Relaxed structures: Pb3Se4

In Pb3Se4, every Pb atom was replaced by Si, Ge or Sn. Each began in the structure of Pb3Se4, and the atoms and the lattice relaxed within its symmetry.

Pb3Se4 (Pbam), relaxed in PBEsol (GPAW):
{"group": "Pbam", "cell": {"a": 7.801, "b": 11.619, "c": 4.317}, "sites": [["Pb", "2a", 0, 0, 0], ["Pb", "4h", 0.1084, 0.6885, 0.5], ["Se", "4g", 0.1284, 0.2227, 0], ["Se", "4h", 0.2323, 0.936, 0.5]]}

Ge3Se4 (Pbam), relaxed in PBEsol (GPAW):
{"group": "Pbam", "cell": {"a": 7.754, "b": 10.703, "c": 3.737}, "sites": [["Ge", "2a", 0, 0, 0], ["Ge", "4h", 0.245, 0.2527, 0.5], ["Se", "4g", 0.0044, 0.2524, 0], ["Se", "4h", 0.2411, 0.9987, 0.5]]}

Sn3Se4 (Pbam), held on the lattice of Pb3Se4, relaxed in PBEsol (GPAW):
{"group": "Pbam", "cell": {"a": 7.778, "b": 11.63, "c": 4.319}, "sites": [["Se", "4g", 0.1265, 0.2148, 0], ["Se", "4h", 0.2159, 0.937, 0.5], ["Sn", "2a", 0, 0, 0], ["Sn", "4h", 0.1127, 0.7084, 0.5]]}
